Na2SO (P3)

The starting structure is that of NaS (P-62m), with half of the S replaced by O in one ordered arrangement.

PBEsol: plane-wave DFT (VASP), gave the structure
B3LYP: hybrid DFT (VASP), at the PBEsol geometry
MACE-MPA-0: machine-learned potential, relaxed for itself

Computing times, on virtual CPUs of a shared server
Method | k-points | One run
PBEsol (VASP) | 4×4×5 | 2.4 min on 1 CPU
r2SCAN+rVV10 (VASP) | 4×4×5 | 7.5 min on 1 CPU
B3LYP (VASP) | 2×2×3 | 4.6 min on 2 CPUs
MACE-MPA-0 | n/a | under 1 s on 1 CPU
One run is the wall time to compute the 12-atom cell from scratch, at fixed geometry with those k-points, plus any analysis of its bands, orbitals and charges, which differs between methods.

A machine-learned potential finds that this structure, once disturbed, distorts and gains at least 7 meV per atom. The B3LYP k-mesh misses a band edge, which was reached by a step of 0.41 eV along the PBEsol bands. The formation energy's elemental references include the S8 molecule.

data_Na2SO
_symmetry_space_group_name_H-M 'P3'
_symmetry_Int_Tables_number 143
_cell_length_a 7.121
_cell_length_b 7.121
_cell_length_c 4.79
_cell_angle_alpha 90
_cell_angle_beta 90
_cell_angle_gamma 120
loop_
_atom_site_label
_atom_site_fract_x
_atom_site_fract_y
_atom_site_fract_z
O1 0 0 0.2074
O2 0.3333 0.6667 0.8064
O3 0.6667 0.3333 0.3059
Na1 0.0236 0.2871 0.9823
Na2 0.6007 0.0106 0.5199
S1 0 0 0.5575
S2 0.3333 0.6667 0.1645
S3 0.6667 0.3333 0.9519

At 0 K, MACE-MPA-0 finds it unstable, with imaginary vibration in a supercell of 24 atoms (down to 26i cm⁻¹).

Property | Method and value
Band gap (eV) | PBEsol gives 1.46, B3LYP gives 3.32
Formation energy (eV/atom) | PBEsol gives −1.045, MACE-MPA-0 gives −1.121
Volume per atom (Å³) | PBEsol gives 17.53, MACE-MPA-0 gives 18.12
Bulk modulus (GPa) | MACE-MPA-0 gives 42
Harmonic-mean electron mass (m_e) | PBEsol gives 0.518

In PBEsol the gap is indirect; the valence edge is mainly O p and S p.